Relaxed structures: Y2Pt3PdGa4

One point defect at a time was put into Y2Pt3PdGa4: Y vacancy; Pt vacancy (4-fold site). The perfect cell has 30 atoms. Its lattice was held, and the atoms relaxed.

Y2Pt3PdGa4 (P-4m2), relaxed in r2SCAN:
{"group": "P-4m2", "cell": {"a": 4.16, "c": 10.593}, "sites": [["Ga", "1c", 0.5, 0.5, 0.5], ["Ga", "1d", 0, 0, 0.5], ["Ga", "2g", 0, 0.5, 0.1323], ["Pd", "1a", 0, 0, 0], ["Pt", "1b", 0.5, 0.5, 0], ["Pt", "2g", 0, 0.5, 0.3622], ["Y", "2g", 0, 0.5, 0.7429]]}

Y2Pt3PdGa4 (P-4m2), relaxed in PBEsol:
{"group": "P-4m2", "cell": {"a": 4.094, "c": 10.721}, "sites": [["Ga", "1c", 0.5, 0.5, 0.5], ["Ga", "1d", 0, 0, 0.5], ["Ga", "2g", 0, 0.5, 0.1338], ["Pd", "1a", 0, 0, 0], ["Pt", "1b", 0.5, 0.5, 0], ["Pt", "2g", 0, 0.5, 0.3604], ["Y", "2g", 0, 0.5, 0.7435]]}

A neutral Y vacancy in Y2Pt3PdGa4 (P-4m2), 30-atom cell, relaxed in r2SCAN:
29
Lattice="4.1596 4.1596 0 -8.3191 4.1596 0 0 0 10.5935" pbc="T T T"
Pd -0.02 0.011 0.006
Pd 0.02 4.148 0.006
Pd -4.16 4.16 0.012
Pt -2.08 6.239 0.037
Ga -2.043 4.096 1.399
Ga -6.276 4.223 1.399
Ga 2.08 4.16 1.473
Y -4.14 6.233 2.696
Y -0.02 6.246 2.696
Pt -6.192 4.123 3.827
Pt -2.127 4.197 3.827
Pt 2.08 4.16 3.917
Ga -2.078 2.111 5.255
Ga -8.28 4.168 5.253
Ga -4.16 4.16 5.32
Ga -0.039 4.151 5.253
Ga -6.241 6.208 5.255
Ga -2.08 6.239 5.31
Pt 0 2.08 6.729
Pt -4.149 6.237 6.777
Pt -0.011 6.242 6.777
Y -2.068 4.128 7.9
Y -6.251 4.191 7.9
Y 2.08 4.16 7.854
Ga 0 2.08 9.182
Ga -4.136 6.245 9.217
Ga -0.024 6.234 9.217
Pt -2.087 2.047 10.555
Pt 2.087 2.113 10.555

A neutral Y vacancy in Y2Pt3PdGa4 (P-4m2), 30-atom cell, relaxed in PBEsol:
29
Lattice="4.0942 4.0942 0 -8.1884 4.0942 0 0 0 10.7212" pbc="T T T"
Pd -4.094 4.094 0.03
Pt -2.047 6.141 0.061
Ga -1.995 4.016 1.444
Ga -6.193 4.173 1.444
Ga 2.047 4.094 1.485
Y -4.07 6.133 2.723
Y -0.024 6.15 2.723
Pt -6.09 4.057 3.868
Pt -2.098 4.131 3.868
Pt 2.047 4.094 3.926
Ga -2.044 2.068 5.316
Ga -8.158 4.106 5.31
Ga -0.03 4.082 5.31
Ga -6.144 6.121 5.316
Ga -4.094 4.094 5.398
Ga -2.047 6.141 5.383
Pt 0 2.047 6.832
Pt -0.002 6.129 6.874
Pt -4.092 6.153 6.874
Y -6.15 4.127 7.991
Y -2.038 4.061 7.991
Y 2.047 4.094 7.963
Ga 0 2.047 9.28
Ga -4.057 6.134 9.308
Ga -0.038 6.149 9.308
Pt -2.061 2.02 10.675
Pt 2.061 2.074 10.675
Pd 0.014 4.09 10.709
Pd 4.081 4.099 10.709

A neutral Pt vacancy (4-fold site) in Y2Pt3PdGa4 (P-4m2), 30-atom cell, relaxed in r2SCAN:
{"group": "C222", "cell": {"a": 5.883, "b": 17.648, "c": 10.593}, "sites": [["Ga", "2c", 0, 0.5, 0.5], ["Ga", "2d", 0, 0, 0.5], ["Ga", "4h", 0, 0.16, 0.5], ["Ga", "4h", 0, 0.3393, 0.5], ["Ga", "4k", 0.25, 0.25, 0.1391], ["Ga", "8l", 0.2238, 0.4205, 0.8826], ["Pd", "2a", 0, 0, 0], ["Pd", "4g", 0, 0.3263, 0], ["Pt", "4g", 0, 0.1639, 0], ["Pt", "4k", 0.25, 0.25, 0.3729], ["Pt", "8l", 0.2454, 0.4203, 0.6486], ["Y", "4k", 0.25, 0.25, 0.7378], ["Y", "8l", 0.234, 0.0856, 0.2487]]}

A neutral Pt vacancy (4-fold site) in Y2Pt3PdGa4 (P-4m2), 30-atom cell, relaxed in PBEsol:
{"group": "C222", "cell": {"a": 5.79, "b": 17.37, "c": 10.721}, "sites": [["Ga", "2c", 0, 0.5, 0.5], ["Ga", "2d", 0, 0, 0.5], ["Ga", "4h", 0, 0.1616, 0.5], ["Ga", "4h", 0, 0.3377, 0.5], ["Ga", "4k", 0.25, 0.25, 0.1376], ["Ga", "8l", 0.2163, 0.4232, 0.8818], ["Pd", "2a", 0, 0, 0], ["Pd", "4g", 0, 0.3266, 0], ["Pt", "4g", 0, 0.1624, 0], ["Pt", "4k", 0.25, 0.25, 0.3675], ["Pt", "8l", 0.2447, 0.4196, 0.6496], ["Y", "4k", 0.25, 0.25, 0.7419], ["Y", "8l", 0.2312, 0.0859, 0.2502]]}
